Relaxed structures: Ti2ZnN

In Ti2ZnN, every Ti atom was replaced by Cr, Mo or Sn. Each began in the structure of Ti2ZnN, and the atoms and the lattice relaxed within its symmetry.

Ti2ZnN (P63/mmc), relaxed in r2SCAN (our DFT code):
{"group": "P6_3/mmc", "cell": {"a": 3.004, "c": 13.321}, "sites": [["N", "2a", 0, 0, 0], ["Ti", "4f", "1/3", "2/3", 0.5844], ["Zn", "2c", "1/3", "2/3", 0.25]]}

Ti2ZnN (P63/mmc), relaxed in PBEsol (our DFT code):
{"group": "P6_3/mmc", "cell": {"a": 2.985, "c": 13.229}, "sites": [["N", "2a", 0, 0, 0], ["Ti", "4f", "1/3", "2/3", 0.5842], ["Zn", "2c", "1/3", "2/3", 0.25]]}

Ti2ZnN (P63/mmc), relaxed in LDA (VASP):
{"group": "P6_3/mmc", "cell": {"a": 2.966, "c": 13.075}, "sites": [["N", "2a", 0, 0, 0], ["Ti", "4f", "1/3", "2/3", 0.5848], ["Zn", "2c", "1/3", "2/3", 0.25]]}

Ti2ZnN (P63/mmc), relaxed in MS0 (VASP):
{"group": "P6_3/mmc", "cell": {"a": 3.007, "c": 13.277}, "sites": [["N", "2a", 0, 0, 0], ["Ti", "4f", "1/3", "2/3", 0.5859], ["Zn", "2c", "1/3", "2/3", 0.25]]}

Ti2ZnN (P63/mmc), relaxed in HSE06 (our DFT code):
{"group": "P6_3/mmc", "cell": {"a": 2.996, "c": 13.371}, "sites": [["N", "2a", 0, 0, 0], ["Ti", "4f", "1/3", "2/3", 0.583], ["Zn", "2c", "1/3", "2/3", 0.25]]}

Ti2ZnN (P63/mmc), relaxed in optB88-vdW (SIESTA):
{"group": "P6_3/mmc", "cell": {"a": 3.012, "c": 13.427}, "sites": [["N", "2a", 0, 0, 0], ["Ti", "4f", "1/3", "2/3", 0.5848], ["Zn", "2c", "1/3", "2/3", 0.25]]}

Cr2ZnN (P63/mmc), relaxed in PBEsol (our DFT code):
{"group": "P6_3/mmc", "cell": {"a": 2.744, "c": 12.86}, "sites": [["Cr", "4f", "1/3", "2/3", 0.5841], ["N", "2a", 0, 0, 0], ["Zn", "2c", "1/3", "2/3", 0.25]]}

Cr2ZnN (P63/mmc), relaxed in LDA (VASP):
{"group": "P6_3/mmc", "cell": {"a": 2.724, "c": 12.795}, "sites": [["Cr", "4f", "1/3", "2/3", 0.5856], ["N", "2a", 0, 0, 0], ["Zn", "2c", "1/3", "2/3", 0.25]]}

Cr2ZnN (P63/mmc), relaxed in MS0 (VASP):
{"group": "P6_3/mmc", "cell": {"a": 2.661, "c": 13.482}, "sites": [["Cr", "4f", "1/3", "2/3", 0.5906], ["N", "2a", 0, 0, 0], ["Zn", "2c", "1/3", "2/3", 0.25]]}

Cr2ZnN (P63/mmc), relaxed in HSE06 (our DFT code):
{"group": "P6_3/mmc", "cell": {"a": 2.775, "c": 12.716}, "sites": [["Cr", "4f", "1/3", "2/3", 0.5806], ["N", "2a", 0, 0, 0], ["Zn", "2c", "1/3", "2/3", 0.25]]}

Cr2ZnN (P63/mmc), relaxed in optB88-vdW (SIESTA):
{"group": "P6_3/mmc", "cell": {"a": 2.719, "c": 13.327}, "sites": [["Cr", "4f", "1/3", "2/3", 0.5879], ["N", "2a", 0, 0, 0], ["Zn", "2c", "1/3", "2/3", 0.25]]}

Mo2ZnN (P63/mmc), relaxed in r2SCAN (our DFT code):
{"group": "P6_3/mmc", "cell": {"a": 2.805, "c": 14.726}, "sites": [["Mo", "4f", "1/3", "2/3", 0.5962], ["N", "2a", 0, 0, 0], ["Zn", "2c", "1/3", "2/3", 0.25]]}

Mo2ZnN (P63/mmc), relaxed in PBEsol (our DFT code):
{"group": "P6_3/mmc", "cell": {"a": 2.8, "c": 14.547}, "sites": [["Mo", "4f", "1/3", "2/3", 0.5957], ["N", "2a", 0, 0, 0], ["Zn", "2c", "1/3", "2/3", 0.25]]}

Mo2ZnN (P63/mmc), relaxed in LDA (VASP):
{"group": "P6_3/mmc", "cell": {"a": 2.785, "c": 14.438}, "sites": [["Mo", "4f", "1/3", "2/3", 0.5959], ["N", "2a", 0, 0, 0], ["Zn", "2c", "1/3", "2/3", 0.25]]}

Mo2ZnN (P63/mmc), relaxed in MS0 (VASP):
{"group": "P6_3/mmc", "cell": {"a": 2.798, "c": 14.708}, "sites": [["Mo", "4f", "1/3", "2/3", 0.5968], ["N", "2a", 0, 0, 0], ["Zn", "2c", "1/3", "2/3", 0.25]]}

Sn2ZnN (P63/mmc), unstable to distortion according to a learned potential, relaxed in r2SCAN (our DFT code):
{"group": "P6_3/mmc", "cell": {"a": 3.411, "c": 14.249}, "sites": [["N", "2a", 0, 0, 0], ["Sn", "4f", "1/3", "2/3", 0.6005], ["Zn", "2c", "1/3", "2/3", 0.25]]}

Sn2ZnN (P63/mmc), unstable to distortion according to a learned potential, relaxed in PBEsol (our DFT code):
{"group": "P6_3/mmc", "cell": {"a": 3.381, "c": 14.314}, "sites": [["N", "2a", 0, 0, 0], ["Sn", "4f", "1/3", "2/3", 0.6001], ["Zn", "2c", "1/3", "2/3", 0.25]]}

Sn2ZnN (P63/mmc), unstable to distortion according to a learned potential, relaxed in LDA (VASP):
{"group": "P6_3/mmc", "cell": {"a": 3.361, "c": 14.087}, "sites": [["N", "2a", 0, 0, 0], ["Sn", "4f", "1/3", "2/3", 0.601], ["Zn", "2c", "1/3", "2/3", 0.25]]}

Sn2ZnN (P63/mmc), unstable to distortion according to a learned potential, relaxed in MS0 (VASP):
{"group": "P6_3/mmc", "cell": {"a": 3.371, "c": 14.326}, "sites": [["N", "2a", 0, 0, 0], ["Sn", "4f", "1/3", "2/3", 0.6012], ["Zn", "2c", "1/3", "2/3", 0.25]]}

Sn2ZnN (P63/mmc), held on the lattice of Ti2ZnN, relaxed in r2SCAN (our DFT code):
{"group": "P6_3/mmc", "cell": {"a": 3.004, "c": 13.323}, "sites": [["N", "2a", 0, 0, 0], ["Sn", "4f", "1/3", "2/3", 0.6066], ["Zn", "2c", "1/3", "2/3", 0.25]]}

Sn2ZnN (P63/mmc), held on the lattice of Ti2ZnN, relaxed in PBEsol (our DFT code):
{"group": "P6_3/mmc", "cell": {"a": 2.985, "c": 13.229}, "sites": [["N", "2a", 0, 0, 0], ["Sn", "4f", "1/3", "2/3", 0.6068], ["Zn", "2c", "1/3", "2/3", 0.25]]}

Sn2ZnN (P63/mmc), held on the lattice of Ti2ZnN, relaxed in LDA (VASP):
{"group": "P6_3/mmc", "cell": {"a": 2.966, "c": 13.075}, "sites": [["N", "2a", 0, 0, 0], ["Sn", "4f", "1/3", "2/3", 0.6073], ["Zn", "2c", "1/3", "2/3", 0.25]]}

Sn2ZnN (P63/mmc), held on the lattice of Ti2ZnN, relaxed in MS0 (VASP):
{"group": "P6_3/mmc", "cell": {"a": 3.007, "c": 13.276}, "sites": [["N", "2a", 0, 0, 0], ["Sn", "4f", "1/3", "2/3", 0.6072], ["Zn", "2c", "1/3", "2/3", 0.25]]}
